Relaxed structures: Ti2PtAl3

Films of Ti2PtAl3 with (10-10) faces were cut to different thicknesses. Each has the bulk's composition, and bare surfaces. Indices refer to the conventional cell of the ordered crystal (P63/mmc). The in-plane lattice was held at the bulk's, and all atoms relaxed.

The (10-10) surface of Ti2PtAl3 (P63/mmc), 4.5 Å film, spin-polarized, relaxed in PBEsol:
12
Lattice="5.142 0 0 0 8.0633 0 0 0 16.0409" pbc="T T F"
Al 2.571 2.016 6.419
Ti 0 0.574 6.858
Ti 0 3.458 6.858
Al 1.231 6.047 7.152
Al 3.911 6.047 7.152
Pt 2.571 0 8.02
Pt 2.571 4.032 8.02
Al 1.231 2.016 8.889
Al 3.911 2.016 8.889
Ti 0 4.605 9.183
Ti 0 7.49 9.183
Al 2.571 6.047 9.622

The (10-10) surface of Ti2PtAl3 (P63/mmc), 8.9 Å film, spin-polarized, relaxed in PBEsol:
24
Lattice="5.142 0 0 0 8.0633 0 0 0 20.494" pbc="T T F"
Al 2.571 2.016 6.373
Ti 0 0.586 6.868
Ti 0 3.446 6.868
Al 1.211 6.047 7.197
Al 3.931 6.047 7.197
Pt 2.571 4.059 7.903
Pt 2.571 8.036 7.903
Al 1.279 2.016 8.818
Al 3.863 2.016 8.818
Al 2.571 6.047 9.486
Ti 0 4.578 9.586
Ti 0 7.517 9.586
Ti 2.571 0.546 10.908
Ti 2.571 3.486 10.908
Al 0 2.016 11.008
Al 1.292 6.047 11.676
Al 3.85 6.047 11.676
Pt 0 0.027 12.591
Pt 0 4.005 12.591
Al 1.36 2.016 13.297
Al 3.782 2.016 13.297
Ti 2.571 4.618 13.626
Ti 2.571 7.477 13.626
Al 0 6.047 14.12

The (10-10) surface of Ti2PtAl3 (P63/mmc), 13.4 Å film, spin-polarized, relaxed in PBEsol:
36
Lattice="5.142 0 0 0 8.0633 0 0 0 24.9471" pbc="T T F"
Al 2.571 2.016 6.37
Ti 0 0.582 6.854
Ti 0 3.45 6.854
Al 1.209 6.047 7.215
Al 3.933 6.047 7.215
Pt 2.571 4.058 7.916
Pt 2.571 8.037 7.916
Al 1.281 2.016 8.808
Al 3.861 2.016 8.808
Ti 0 4.58 9.542
Al 2.571 6.047 9.507
Ti 0 7.515 9.542
Ti 2.571 0.578 10.964
Al 0 2.016 10.972
Ti 2.571 3.454 10.964
Al 1.318 6.047 11.698
Al 3.824 6.047 11.698
Pt 0 0 12.474
Pt 0 4.032 12.474
Al 1.318 2.016 13.249
Al 3.824 2.016 13.249
Ti 2.571 4.61 13.983
Al 0 6.047 13.975
Ti 2.571 7.485 13.983
Ti 0 0.548 15.405
Al 2.571 2.016 15.44
Ti 0 3.483 15.405
Al 1.281 6.047 16.139
Al 3.861 6.047 16.139
Pt 2.571 0.026 17.031
Pt 2.571 4.005 17.031
Al 1.209 2.016 17.732
Al 3.933 2.016 17.732
Ti 0 4.614 18.093
Ti 0 7.481 18.093
Al 2.571 6.047 18.577
